Relaxed structures: Rh3NiAl6

One point defect at a time was put into Rh3NiAl6: Rh vacancy (site 2 of 3); Ni-on-Rh antisite (site 2 of 3). The perfect cell has 30 atoms. Its lattice was held, and the atoms relaxed.

Rh3NiAl6 (P3m1), relaxed in PBEsol:
{"group": "P3m1", "cell": {"a": 4.113, "c": 10.113}, "sites": [["Al", "1a", 0, 0, 0.3259], ["Al", "1a", 0, 0, 0.8176], ["Al", "1b", "1/3", "2/3", 0.1785], ["Al", "1b", "1/3", "2/3", 0.6752], ["Al", "1c", "2/3", "1/3", 0.5036], ["Al", "1c", "2/3", "1/3", 0.9986], ["Ni", "1a", 0, 0, 0.5746], ["Rh", "1a", 0, 0, 0.0786], ["Rh", "1b", "1/3", "2/3", 0.428], ["Rh", "1b", "1/3", "2/3", 0.9194]]}

A neutral Rh vacancy (site 2 of 3) in Rh3NiAl6 (P3m1), 30-atom cell, relaxed in r2SCAN:
{"group": "P31m", "cell": {"a": 7.134, "c": 10.136}, "sites": [["Al", "1a", 0, 0, 0.1737], ["Al", "1a", 0, 0, 0.6739], ["Al", "2b", "1/3", "2/3", 0.1785], ["Al", "2b", "1/3", "2/3", 0.6736], ["Al", "3c", 0, 0.3282, 0.0025], ["Al", "3c", 0, 0.3351, 0.5021], ["Al", "3c", 0, 0.6522, 0.8181], ["Al", "3c", 0, 0.6703, 0.3261], ["Ni", "3c", 0, 0.6706, 0.5783], ["Rh", "1a", 0, 0, 0.4271], ["Rh", "2b", "1/3", "2/3", 0.4275], ["Rh", "2b", "1/3", "2/3", 0.9191], ["Rh", "3c", 0, 0.6696, 0.0758]]}

A neutral Rh vacancy (site 2 of 3) in Rh3NiAl6 (P3m1), 30-atom cell, relaxed in PBEsol:
{"group": "P31m", "cell": {"a": 7.124, "c": 10.113}, "sites": [["Al", "1a", 0, 0, 0.3236], ["Al", "1a", 0, 0, 0.827], ["Al", "2b", "1/3", "2/3", 0.3258], ["Al", "2b", "1/3", "2/3", 0.8213], ["Al", "3c", 0, 0.3249, 0.9997], ["Al", "3c", 0, 0.3349, 0.4973], ["Al", "3c", 0, 0.6544, 0.1818], ["Al", "3c", 0, 0.6703, 0.6741], ["Ni", "3c", 0, 0.6704, 0.4223], ["Rh", "1a", 0, 0, 0.5721], ["Rh", "2b", "1/3", "2/3", 0.0801], ["Rh", "2b", "1/3", "2/3", 0.572], ["Rh", "3c", 0, 0.6674, 0.9241]]}

A neutral Ni-on-Rh antisite (site 2 of 3) in Rh3NiAl6 (P3m1), 30-atom cell, relaxed in r2SCAN:
{"group": "P31m", "cell": {"a": 7.134, "c": 10.136}, "sites": [["Al", "1a", 0, 0, 0.1771], ["Al", "1a", 0, 0, 0.6784], ["Al", "2b", "1/3", "2/3", 0.1776], ["Al", "2b", "1/3", "2/3", 0.6752], ["Al", "3c", 0, 0.3315, 0.9973], ["Al", "3c", 0, 0.3339, 0.5037], ["Al", "3c", 0, 0.6672, 0.3258], ["Al", "3c", 0, 0.6691, 0.8189], ["Ni", "1a", 0, 0, 0.9216], ["Ni", "3c", 0, 0.6687, 0.5765], ["Rh", "1a", 0, 0, 0.4285], ["Rh", "2b", "1/3", "2/3", 0.428], ["Rh", "2b", "1/3", "2/3", 0.9182], ["Rh", "3c", 0, 0.6704, 0.0766]]}

A neutral Ni-on-Rh antisite (site 2 of 3) in Rh3NiAl6 (P3m1), 30-atom cell, relaxed in PBEsol:
{"group": "P31m", "cell": {"a": 7.124, "c": 10.113}, "sites": [["Al", "1a", 0, 0, 0.3212], ["Al", "1a", 0, 0, 0.8228], ["Al", "2b", "1/3", "2/3", 0.3245], ["Al", "2b", "1/3", "2/3", 0.8223], ["Al", "3c", 0, 0.3314, 0.0028], ["Al", "3c", 0, 0.3339, 0.4962], ["Al", "3c", 0, 0.6673, 0.6745], ["Al", "3c", 0, 0.6689, 0.1812], ["Ni", "1a", 0, 0, 0.0777], ["Ni", "3c", 0, 0.6686, 0.4241], ["Rh", "1a", 0, 0, 0.5711], ["Rh", "2b", "1/3", "2/3", 0.0811], ["Rh", "2b", "1/3", "2/3", 0.5718], ["Rh", "3c", 0, 0.6702, 0.9239]]}
